Relaxed structures: RuPSe

Films of RuPSe with (010) faces were cut to different thicknesses. Each has the bulk's composition, and bare surfaces. The in-plane lattice was held at the bulk's, and all atoms relaxed.

RuPSe (P21/c), relaxed in r2SCAN+D3(BJ)-ATM:
{"group": "P2_1/c", "cell": {"a": 5.917, "b": 5.932, "c": 5.998, "beta": 112.06}, "sites": [["P", "4e", 0.3552, 0.1283, 0.6201], ["Ru", "4e", 0.2354, 0.0098, 0.2099], ["Se", "4e", 0.166, 0.6234, 0.3076]]}

The (010) surface of RuPSe (P21/c), 5.9 Å film, relaxed in r2SCAN:
12
Lattice="6.0167 0.0141 0 -2.2373 5.4984 0 0 0 17.4976" pbc="T T F"
Se 1.449 1.008 6.476
P 4.004 3.389 6.629
Ru -0.036 4.304 7.346
Ru 3.695 1.285 7.436
Se 2.292 4.573 7.923
P -0.067 1.978 8.002
P 2.942 1.985 9.496
Se -0.716 4.566 9.574
Ru 0.687 1.278 10.061
Ru 2.972 4.311 10.151
P 0.996 3.382 10.868
Se 4.457 1.015 11.021

The (010) surface of RuPSe (P21/c), 5.9 Å film, relaxed in PBEsol:
12
Lattice="5.98 -0.0002 0 -2.2366 5.4479 0 0 0 17.4976" pbc="T T F"
Se 1.432 0.989 6.484
P 3.986 3.344 6.641
Ru -0.033 4.272 7.345
Ru 3.656 1.256 7.439
Se 2.277 4.519 7.931
P -0.087 1.964 8.014
P 2.903 1.964 9.484
Se -0.713 4.519 9.567
Ru 0.666 1.256 10.058
Ru 2.957 4.271 10.153
P 0.996 3.344 10.856
Se 4.422 0.989 11.013

The (010) surface of RuPSe (P21/c), 5.9 Å film, relaxed in r2SCAN+D3(BJ)-ATM:
12
Lattice="5.9984 0.0113 0 -2.233 5.4791 0 0 0 17.4976" pbc="T T F"
Se 1.441 1.006 6.474
P 3.983 3.381 6.629
Ru -0.035 4.288 7.345
Ru 3.685 1.276 7.437
Se 2.288 4.552 7.928
P -0.066 1.969 8.004
P 2.933 1.974 9.494
Se -0.711 4.546 9.57
Ru 0.686 1.27 10.061
Ru 2.965 4.294 10.153
P 0.984 3.375 10.868
Se 4.44 1.012 11.024

The (010) surface of RuPSe (P21/c), 8.9 Å film, relaxed in r2SCAN:
18
Lattice="6.0167 0.0141 0 -2.2373 5.4984 0 0 0 20.4525" pbc="T T F"
Se 1.433 1.021 6.451
P 4.028 3.361 6.627
Ru -0.033 4.315 7.328
Ru 3.689 1.269 7.435
Se 2.304 4.565 7.914
P -0.061 1.97 8.006
P 2.918 1.976 9.448
Se -0.723 4.602 9.51
Ru 0.736 1.317 10.173
Ru 3.043 4.195 10.28
Se 4.502 0.91 10.942
P 0.862 3.537 11.005
P 3.84 3.542 12.446
Se 1.476 0.948 12.538
Ru 0.09 4.244 13.017
Ru 3.812 1.197 13.124
P -0.249 2.152 13.826
Se 2.346 4.492 14.001

The (010) surface of RuPSe (P21/c), 8.9 Å film, relaxed in PBEsol:
18
Lattice="5.98 -0.0002 0 -2.2366 5.4479 0 0 0 20.4525" pbc="T T F"
Se 1.427 1 6.464
P 4.026 3.3 6.649
Ru -0.021 4.278 7.338
Ru 3.661 1.227 7.448
Se 2.299 4.501 7.93
P -0.069 1.948 8.027
P 2.878 1.952 9.438
Se -0.715 4.558 9.512
Ru 0.716 1.3 10.173
Ru 3.028 4.148 10.279
Se 4.458 0.89 10.94
P 0.866 3.495 11.015
P 3.813 3.5 12.426
Se 1.444 0.947 12.522
Ru 0.082 4.221 13.005
Ru 3.764 1.17 13.115
P -0.283 2.147 13.804
Se 2.317 4.448 13.988

The (010) surface of RuPSe (P21/c), 8.9 Å film, relaxed in r2SCAN+D3(BJ)-ATM:
18
Lattice="5.9984 0.0113 0 -2.233 5.4791 0 0 0 20.4525" pbc="T T F"
Se 1.423 1.021 6.454
P 4.004 3.355 6.63
Ru -0.034 4.3 7.332
Ru 3.677 1.262 7.439
Se 2.297 4.545 7.922
P -0.063 1.963 8.013
P 2.909 1.966 9.45
Se -0.719 4.584 9.512
Ru 0.732 1.311 10.172
Ru 3.033 4.179 10.28
Se 4.484 0.906 10.941
P 0.857 3.525 11.003
P 3.829 3.527 12.44
Se 1.468 0.945 12.531
Ru 0.088 4.229 13.013
Ru 3.799 1.19 13.12
P -0.239 2.135 13.823
Se 2.342 4.47 13.998

The (010) surface of RuPSe (P21/c), 11.8 Å film, relaxed in r2SCAN:
24
Lattice="6.0167 0.0141 0 -2.2373 5.4984 0 0 0 23.4075" pbc="T T F"
Se 1.434 1.023 6.447
P 4.008 3.379 6.615
Ru -0.037 4.314 7.321
Ru 3.689 1.273 7.423
Se 2.303 4.565 7.911
P -0.069 1.974 7.992
P 2.937 1.967 9.449
Se -0.718 4.599 9.5
Ru 0.736 1.311 10.167
Ru 3.042 4.207 10.283
Se 4.496 0.92 10.947
P 0.855 3.543 10.994
P 3.864 3.551 12.413
Se 1.487 0.913 12.461
Ru 0.034 4.2 13.124
Ru 3.744 1.318 13.24
Se 2.291 4.607 13.907
P -0.071 1.96 13.958
P 2.94 1.981 15.415
Se -0.706 4.558 15.496
Ru 0.681 1.266 15.984
Ru 2.971 4.321 16.087
P 0.999 3.372 16.793
Se 4.443 1.03 16.961

The (010) surface of RuPSe (P21/c), 11.8 Å film, relaxed in PBEsol:
24
Lattice="5.98 -0.0002 0 -2.2366 5.4479 0 0 0 23.4075" pbc="T T F"
Se 1.42 1.006 6.472
P 3.997 3.324 6.647
Ru -0.031 4.279 7.34
Ru 3.654 1.239 7.446
Se 2.291 4.508 7.938
P -0.085 1.955 8.025
P 2.894 1.948 9.45
Se -0.716 4.559 9.51
Ru 0.713 1.296 10.177
Ru 3.02 4.164 10.293
Se 4.45 0.903 10.956
P 0.854 3.506 11.012
P 3.844 3.506 12.396
Se 1.46 0.903 12.452
Ru 0.03 4.164 13.114
Ru 3.703 1.296 13.231
Se 2.274 4.558 13.898
P -0.096 1.948 13.957
P 2.905 1.955 15.382
Se -0.699 4.508 15.47
Ru 0.664 1.239 15.961
Ru 2.959 4.279 16.068
P 1.007 3.324 16.76
Se 4.41 1.005 16.936

The (010) surface of RuPSe (P21/c), 11.8 Å film, relaxed in r2SCAN+D3(BJ)-ATM:
24
Lattice="5.9984 0.0113 0 -2.233 5.4791 0 0 0 23.4075" pbc="T T F"
Se 1.426 1.022 6.453
P 3.986 3.37 6.621
Ru -0.037 4.298 7.328
Ru 3.678 1.265 7.431
Se 2.297 4.545 7.923
P -0.07 1.966 8.003
P 2.929 1.956 9.454
Se -0.713 4.581 9.505
Ru 0.733 1.304 10.171
Ru 3.033 4.19 10.287
Se 4.479 0.915 10.949
P 0.852 3.53 10.996
P 3.852 3.536 12.411
Se 1.48 0.909 12.458
Ru 0.034 4.184 13.12
Ru 3.732 1.309 13.237
Se 2.286 4.586 13.902
P -0.07 1.951 13.953
P 2.929 1.971 15.405
Se -0.702 4.539 15.484
Ru 0.678 1.26 15.976
Ru 2.962 4.304 16.079
P 0.987 3.365 16.787
Se 4.425 1.028 16.954
